Relaxed structures: ZnMoO4

Sheets with different numbers of (010) layers were taken from layered ZnMoO4, stacked as in the bulk. Indices refer to the conventional cell of the ordered crystal (C2/c). Each sheet stands free in vacuum, and its atoms and in-plane lattice relaxed.

ZnMoO4 (C2/c), relaxed in vdW-DF-C09 (SIESTA):
{"group": "C2/c", "cell": {"a": 6.393, "b": 12.097, "c": 4.762, "beta": 130.83}, "sites": [["Mo", "4e", 0, 0.4034, 0.25], ["O", "8f", 0.2211, 0.3159, 0.2474], ["O", "8f", 0.2319, 0.4571, 0.744], ["Zn", "4e", 0, 0.1097, 0.75]]}

A sheet of ZnMoO4 (C2/c), 1 layer, relaxed in r2SCAN+rVV10 (our DFT code):
12
Lattice="4.7395 -0.0559 0 -0.5067 4.7775 0 0 0 17.4991" pbc="T T F"
O 2.447 1.229 6.531
O 4.156 3.465 6.531
Zn 1.185 -0.014 7.415
Mo 3.301 2.347 7.57
O -0.037 1.308 8.191
O 1.9 3.442 8.191
O 2.333 1.28 9.308
O 4.269 3.414 9.308
Mo 0.932 2.375 9.929
Zn 3.555 -0.042 10.084
O 0.077 1.257 10.968
O 1.786 3.493 10.968

A sheet of ZnMoO4 (C2/c), 1 layer, relaxed in rVV10 (our DFT code):
12
Lattice="4.802 -0.0064 0 -0.4628 4.8328 0 0 0 17.4991" pbc="T T F"
O 2.528 1.264 6.493
O 4.212 3.559 6.493
Zn 1.201 -0.002 7.306
Mo 3.37 2.412 7.554
O 0.013 1.339 8.168
O 1.925 3.491 8.168
O 2.414 1.335 9.331
O 4.326 3.488 9.331
Mo 0.969 2.415 9.945
Zn 3.602 -0.005 10.193
O 0.127 1.267 11.006
O 1.811 3.562 11.006

A sheet of ZnMoO4 (C2/c), 1 layer, relaxed in vdW-DF-C09 (SIESTA):
12
Lattice="4.7574 -0.0759 0 -0.5285 4.8045 0 0 0 17.4991" pbc="T T F"
O 2.456 1.217 6.512
O 4.151 3.474 6.512
Zn 1.189 -0.019 7.435
Mo 3.304 2.345 7.578
O -0.039 1.317 8.213
O 1.889 3.45 8.213
O 2.34 1.279 9.286
O 4.268 3.412 9.286
Mo 0.925 2.383 9.921
Zn 3.568 -0.057 10.064
O 0.077 1.255 10.987
O 1.773 3.512 10.987

A sheet of ZnMoO4 (C2/c), 2 layers, relaxed in r2SCAN+rVV10 (our DFT code):
24
Lattice="4.7403 -0.0516 0 -0.5024 4.7918 0 0 0 23.8323" pbc="T T F"
O 2.448 1.233 6.611
O 4.16 3.481 6.611
Zn 1.185 -0.013 7.53
Mo 3.304 2.357 7.64
O -0.041 1.324 8.275
O 1.909 3.442 8.275
O 2.303 1.249 9.379
O 4.305 3.465 9.379
Mo 0.934 2.383 10
Zn 3.555 -0.039 10.204
O 0.005 1.322 11.042
O 1.863 3.444 11.042
O 2.114 1.048 12.791
O -0.246 3.718 12.791
Zn 3.304 2.357 13.629
Mo 1.185 -0.013 13.832
O 4.556 1.069 14.453
O 2.052 3.645 14.453
O 2.16 1.046 15.558
O -0.293 3.72 15.558
Mo 3.555 -0.039 16.193
Zn 0.934 2.383 16.302
O 4.411 1.085 17.222
O 2.197 3.629 17.222

A sheet of ZnMoO4 (C2/c), 2 layers, relaxed in rVV10 (our DFT code):
24
Lattice="4.7996 -0.001 0 -0.4569 4.8448 0 0 0 23.8323" pbc="T T F"
O 2.53 1.27 6.473
O 4.213 3.574 6.473
Zn 1.2 0 7.315
Mo 3.371 2.422 7.527
O 0.012 1.352 8.152
O 1.931 3.492 8.152
O 2.389 1.311 9.305
O 4.353 3.532 9.305
Mo 0.971 2.422 9.919
Zn 3.6 -0.001 10.214
O 0.063 1.324 10.983
O 1.88 3.52 10.983
O 2.108 1.098 12.849
O -0.165 3.746 12.849
Zn 3.371 2.422 13.618
Mo 1.2 0 13.914
O 4.581 1.11 14.527
O 2.161 3.733 14.527
O 2.159 1.069 15.68
O -0.217 3.775 15.68
Mo 3.6 -0.001 16.306
Zn 0.971 2.422 16.518
O 4.441 1.151 17.359
O 2.301 3.692 17.359

A sheet of ZnMoO4 (C2/c), 2 layers, relaxed in vdW-DF-C09 (SIESTA):
24
Lattice="4.759 -0.0679 0 -0.5205 4.8263 0 0 0 23.8323" pbc="T T F"
O 2.46 1.227 6.651
O 4.158 3.498 6.651
Zn 1.19 -0.017 7.618
Mo 3.309 2.362 7.705
O -0.043 1.341 8.357
O 1.902 3.451 8.357
O 2.302 1.238 9.413
O 4.316 3.487 9.413
Mo 0.93 2.396 10.047
Zn 3.569 -0.051 10.26
O -0.024 1.354 11.12
O 1.883 3.438 11.12
O 2.143 1.025 12.712
O -0.284 3.767 12.712
Zn 3.309 2.362 13.572
Mo 1.19 -0.017 13.786
O 4.576 1.074 14.419
O 2.042 3.651 14.419
O 2.162 1.038 15.476
O -0.303 3.755 15.476
Mo 3.569 -0.051 16.127
Zn 0.93 2.396 16.215
O 4.418 1.085 17.181
O 2.2 3.64 17.181
